Relaxed structures: InGaPSb

One point defect at a time was put into InGaPSb: P-on-Sb antisite; Li interstitial. The perfect cell has 32 atoms. Its lattice was held, and the atoms relaxed.

A neutral P-on-Sb antisite in InGaPSb (Pmm2), 32-atom cell, relaxed in r2SCAN (VASP):
{"group": "Fmm2", "cell": {"a": 16.825, "b": 17.066, "c": 12.116}, "sites": [["Ga", "8c", 0, 0.1161, 0.3741], ["Ga", "8c", 0, 0.1259, 0.8618], ["Ga", "16e", 0.2488, 0.1242, 0.862], ["In", "8d", 0.117, 0, 0.6273], ["In", "8d", 0.1257, 0, 0.1394], ["In", "16e", 0.124, 0.2483, 0.1403], ["P", "4a", 0, 0, 0.4886], ["P", "16e", 0.1234, 0.1238, 0.7547], ["P", "16e", 0.124, 0.1231, 0.2624], ["Sb", "4a", 0, 0, 0.9897], ["Sb", "8b", 0.25, 0.25, 0.4899], ["Sb", "8c", 0, 0.2479, 0.4896], ["Sb", "8d", 0.2489, 0, 0.4898]]}

A neutral P-on-Sb antisite in InGaPSb (Pmm2), 32-atom cell, relaxed in PBEsol (VASP):
{"group": "Fmm2", "cell": {"a": 16.747, "b": 17.015, "c": 12.059}, "sites": [["Ga", "8c", 0, 0.1159, 0.374], ["Ga", "8c", 0, 0.1258, 0.8615], ["Ga", "16e", 0.2487, 0.1243, 0.8617], ["In", "8d", 0.117, 0, 0.6273], ["In", "8d", 0.1257, 0, 0.1398], ["In", "16e", 0.1239, 0.2482, 0.1407], ["P", "4a", 0, 0, 0.4888], ["P", "16e", 0.1234, 0.1237, 0.7545], ["P", "16e", 0.1239, 0.1232, 0.2626], ["Sb", "4a", 0, 0, 0.9898], ["Sb", "8b", 0.25, 0.25, 0.49], ["Sb", "8c", 0, 0.248, 0.4892], ["Sb", "8d", 0.2491, 0, 0.4897]]}

A neutral Li interstitial in InGaPSb (Pmm2), 32-atom cell, relaxed in r2SCAN (VASP):
{"group": "Fmm2", "cell": {"a": 16.825, "b": 17.066, "c": 12.116}, "sites": [["Ga", "8d", 0.1229, 0, 0.8624], ["Ga", "8d", 0.1324, 0, 0.3572], ["Ga", "16e", 0.1253, 0.2496, 0.864], ["In", "8c", 0, 0.1241, 0.1402], ["In", "8c", 0, 0.13, 0.6427], ["In", "16e", 0.2498, 0.1257, 0.1392], ["Li", "4a", 0, 0, 0.4845], ["P", "4a", 0, 0, 0.2624], ["P", "4a", 0, 0, 0.7558], ["P", "8b", 0.25, 0.25, 0.2602], ["P", "8c", 0, 0.248, 0.2621], ["P", "8d", 0.2455, 0, 0.7567], ["Sb", "16e", 0.1247, 0.1246, 0.9909], ["Sb", "16e", 0.1254, 0.1247, 0.4902]]}

A neutral Li interstitial in InGaPSb (Pmm2), 32-atom cell, relaxed in PBEsol (VASP):
{"group": "Fmm2", "cell": {"a": 16.747, "b": 17.015, "c": 12.059}, "sites": [["Ga", "8d", 0.1228, 0, 0.8624], ["Ga", "8d", 0.1322, 0, 0.3567], ["Ga", "16e", 0.1253, 0.2496, 0.8637], ["In", "8c", 0, 0.1241, 0.1405], ["In", "8c", 0, 0.13, 0.6429], ["In", "16e", 0.2499, 0.1258, 0.1394], ["Li", "4a", 0, 0, 0.4856], ["P", "4a", 0, 0, 0.2625], ["P", "4a", 0, 0, 0.7555], ["P", "8b", 0.25, 0.25, 0.2602], ["P", "8c", 0, 0.2479, 0.2623], ["P", "8d", 0.2453, 0, 0.7565], ["Sb", "16e", 0.1247, 0.1246, 0.991], ["Sb", "16e", 0.1253, 0.1246, 0.49]]}
